Relaxed structures: Ga3AlP3Sb

One point defect at a time was put into Ga3AlP3Sb: P vacancy (next to 4 Ga); P-on-Ga antisite (next to 4 P); Sb vacancy. The perfect cell has 32 atoms. Its lattice was held, and the atoms relaxed.

Ga3AlP3Sb (R3m), relaxed in r2SCAN:
{"group": "R3m", "cell": {"a": 3.978, "c": 39.087}, "sites": [["Al", "3a", 0, 0, 0.2481], ["Ga", "3a", 0, 0, 0.5018], ["Ga", "3a", 0, 0, 0.756], ["Ga", "3a", 0, 0, 0.9946], ["P", "3a", 0, 0, 0.3088], ["P", "3a", 0, 0, 0.5626], ["P", "3a", 0, 0, 0.8161], ["Sb", "3a", 0, 0, 0.0621]]}

A neutral P vacancy (next to 4 Ga) in Ga3AlP3Sb (R3m), 32-atom cell, spin-polarized, relaxed in r2SCAN:
{"group": "R3m", "cell": {"a": 7.956, "c": 39.087}, "sites": [["Al", "3a", 0, 0, 0.2475], ["Al", "9b", 0.0001, 0.5, 0.2459], ["Ga", "3a", 0, 0, 0.5001], ["Ga", "3a", 0, 0, 0.8135], ["Ga", "3a", 0, 0, 0.9919], ["Ga", "9b", 0.1679, 0.3358, 0.3276], ["Ga", "9b", 0.1726, 0.3451, 0.0858], ["Ga", "9b", 0.1733, 0.3465, 0.8321], ["P", "3a", 0, 0, 0.309], ["P", "3a", 0, 0, 0.5605], ["P", "9b", 0.0008, 0.5004, 0.3067], ["P", "9b", 0.1672, 0.3344, 0.8935], ["P", "9b", 0.1676, 0.3353, 0.1462], ["Sb", "3a", 0, 0, 0.0598], ["Sb", "9b", 0.1941, 0.3881, 0.396]]}

A neutral P vacancy (next to 4 Ga) in Ga3AlP3Sb (R3m), 32-atom cell, spin-polarized, relaxed in PBEsol:
{"group": "R3m", "cell": {"a": 7.937, "c": 38.983}, "sites": [["Al", "3a", 0, 0, 0.7529], ["Al", "9b", 0.0005, 0.5002, 0.7539], ["Ga", "3a", 0, 0, 0.0076], ["Ga", "3a", 0, 0, 0.1941], ["Ga", "3a", 0, 0, 0.4997], ["Ga", "9b", 0.0029, 0.5015, 0.0053], ["Ga", "9b", 0.0066, 0.5033, 0.5019], ["Ga", "9b", 0.0145, 0.5072, 0.247], ["P", "3a", 0, 0, 0.439], ["P", "3a", 0, 0, 0.6907], ["P", "9b", 0.0022, 0.5011, 0.1867], ["P", "9b", 0.1668, 0.3336, 0.7735], ["P", "9b", 0.167, 0.3341, 0.0261], ["Sb", "3a", 0, 0, 0.9397], ["Sb", "9b", 0.0593, 0.5297, 0.9364]]}

A neutral P-on-Ga antisite (next to 4 P) in Ga3AlP3Sb (R3m), 32-atom cell, relaxed in r2SCAN:
{"group": "R3m", "cell": {"a": 7.956, "c": 39.087}, "sites": [["Al", "3a", 0, 0, 0.7482], ["Al", "9b", 0.1671, 0.3341, 0.0802], ["Ga", "3a", 0, 0, 0.2564], ["Ga", "3a", 0, 0, 0.494], ["Ga", "9b", 0.0016, 0.5008, 0.0022], ["Ga", "9b", 0.1668, 0.3335, 0.8278], ["Ga", "9b", 0.1674, 0.3349, 0.5904], ["P", "3a", 0, 0, 0.0003], ["P", "3a", 0, 0, 0.0588], ["P", "3a", 0, 0, 0.3164], ["P", "3a", 0, 0, 0.8089], ["P", "9b", 0.0027, 0.5014, 0.808], ["P", "9b", 0.0031, 0.5016, 0.3175], ["P", "9b", 0.1669, 0.3339, 0.3961], ["Sb", "3a", 0, 0, 0.563], ["Sb", "9b", 0.0003, 0.5002, 0.5624]]}

A neutral P-on-Ga antisite (next to 4 P) in Ga3AlP3Sb (R3m), 32-atom cell, relaxed in PBEsol:
{"group": "R3m", "cell": {"a": 7.937, "c": 38.983}, "sites": [["Al", "3a", 0, 0, 0.7518], ["Al", "9b", 0.0005, 0.5002, 0.7533], ["Ga", "3a", 0, 0, 0.0061], ["Ga", "3a", 0, 0, 0.2434], ["Ga", "9b", 0.0002, 0.5001, 0.0059], ["Ga", "9b", 0.0026, 0.5013, 0.2426], ["Ga", "9b", 0.1676, 0.3352, 0.8311], ["P", "3a", 0, 0, 0.1834], ["P", "3a", 0, 0, 0.4413], ["P", "3a", 0, 0, 0.4997], ["P", "3a", 0, 0, 0.691], ["P", "9b", 0.0007, 0.5003, 0.4372], ["P", "9b", 0.1671, 0.3343, 0.5154], ["P", "9b", 0.168, 0.336, 0.0254], ["Sb", "3a", 0, 0, 0.9369], ["Sb", "9b", 0.1668, 0.3335, 0.2713]]}

A neutral Sb vacancy in Ga3AlP3Sb (R3m), 32-atom cell, spin-polarized, relaxed in r2SCAN:
{"group": "R3m", "cell": {"a": 7.956, "c": 39.087}, "sites": [["Al", "3a", 0, 0, 0.2486], ["Al", "9b", 0.0024, 0.5012, 0.248], ["Ga", "3a", 0, 0, 0.4981], ["Ga", "3a", 0, 0, 0.7566], ["Ga", "3a", 0, 0, 0.9847], ["Ga", "9b", 0.006, 0.503, 0.9977], ["Ga", "9b", 0.0918, 0.5459, 0.7536], ["Ga", "9b", 0.1683, 0.3366, 0.8355], ["P", "3a", 0, 0, 0.3093], ["P", "3a", 0, 0, 0.5612], ["P", "3a", 0, 0, 0.8168], ["P", "9b", 0.0001, 0.5, 0.5633], ["P", "9b", 0.0053, 0.5027, 0.3098], ["P", "9b", 0.006, 0.503, 0.8145], ["Sb", "9b", 0.0199, 0.51, 0.0652]]}

A neutral Sb vacancy in Ga3AlP3Sb (R3m), 32-atom cell, spin-polarized, relaxed in PBEsol:
{"group": "R3m", "cell": {"a": 7.937, "c": 38.983}, "sites": [["Al", "3a", 0, 0, 0.7515], ["Al", "9b", 0.1679, 0.3358, 0.0853], ["Ga", "3a", 0, 0, 0.0153], ["Ga", "3a", 0, 0, 0.2437], ["Ga", "3a", 0, 0, 0.5021], ["Ga", "9b", 0.0031, 0.5016, 0.4979], ["Ga", "9b", 0.1698, 0.3397, 0.3355], ["Ga", "9b", 0.2137, 0.4273, 0.5799], ["P", "3a", 0, 0, 0.1834], ["P", "3a", 0, 0, 0.439], ["P", "3a", 0, 0, 0.6907], ["P", "9b", 0.1668, 0.3336, 0.7701], ["P", "9b", 0.1696, 0.3392, 0.519], ["P", "9b", 0.1698, 0.3395, 0.0233], ["Sb", "9b", 0.1782, 0.3564, 0.2678]]}
